Computed properties of Pd5AuAg2 (P2/m)

This crystal was built from Pt3Ag (R-3m) by replacing 83.3% of the Pt by Pd in an ordered pattern, then replacing Pt by Au.

How was it computed?
The geometry is from r2SCAN (our DFT code, 500 eV cutoff) under symmetry constraints. Single-point runs followed with optB86b-vdW+SOC (VASP). Values from the hybrid HSE06 (our DFT code) and PBEsol (our DFT code) follow a separate relaxation.

Computing times, on virtual CPUs of a shared AMD EPYC server
Method | k-points | One run
r2SCAN (our DFT code) | 14×8×4 | 1.9 min on 1 CPU
r2SCAN (VASP) | 14×8×4 | not given
PBEsol (our DFT code) | 14×8×4 | 80 s on 1 CPU
optB86b-vdW+SOC (VASP) | 14×8×4 | not given
OFR2 (VASP) | 14×8×4 | not given
r2SCAN (our DFT code, second run) | 14×8×4 | 62 s on 1 CPU
HISS (our DFT code) | 11×7×3 | 74 s on 6 CPUs
HSE06 (our DFT code) | 11×7×3 | 60 s on 6 CPUs
One run is the wall time to compute the 8-atom cell from scratch, at fixed geometry with those k-points, plus any analysis of its bands, orbitals and charges, which differs between methods.

HSE06 tends to make a metal's bands too wide and its moments too large, so a GGA is often nearer to measurement. The density of states is a broadened average over interpolated bands, and can be 20% or more from the value at the Fermi level itself.

What does the calculation predict?
Property | Method and value
Formation energy (eV/atom) | r2SCAN gives −0.059, HSE06 gives −0.086, PBEsol gives −0.039
Volume per atom (Å³) | r2SCAN gives 15.75, HSE06 gives 15.86, PBEsol gives 15.31
Bulk modulus (GPa) | PBEsol gives 177
Density of states at E_F (states/eV per atom) | r2SCAN gives 0.98, HSE06 gives 0.56, PBEsol gives 1.10, optB86b-vdW+SOC gives 1.09
Shear modulus (GPa) | PBEsol gives 54
Debye temperature from elasticity (K) | PBEsol gives 276
Highest phonon at Γ (cm⁻¹) | r2SCAN gives 205, HSE06 gives 201, PBEsol gives 217

It has no band gap in r2SCAN, and the states at the Fermi level are mainly Pd d. It has none in HISS or HSE06 either.

What is known of its stability?
At 0 K, r2SCAN finds no imaginary vibration at the zone centre.

Where are the atoms?
Monoclinic, P2/m (No. 10), with a = 4.866 Å, b = 2.804 Å, c = 9.371 Å, β = 99.7°
Ag 1f (0, 1/2, 1/2), 1g (1/2, 0, 1/2)
Pd 1a (0, 0, 0), 2m (0.248, 0, 0.750), 2n (0.250, 1/2, 0.249)
Au 1e (1/2, 1/2, 0)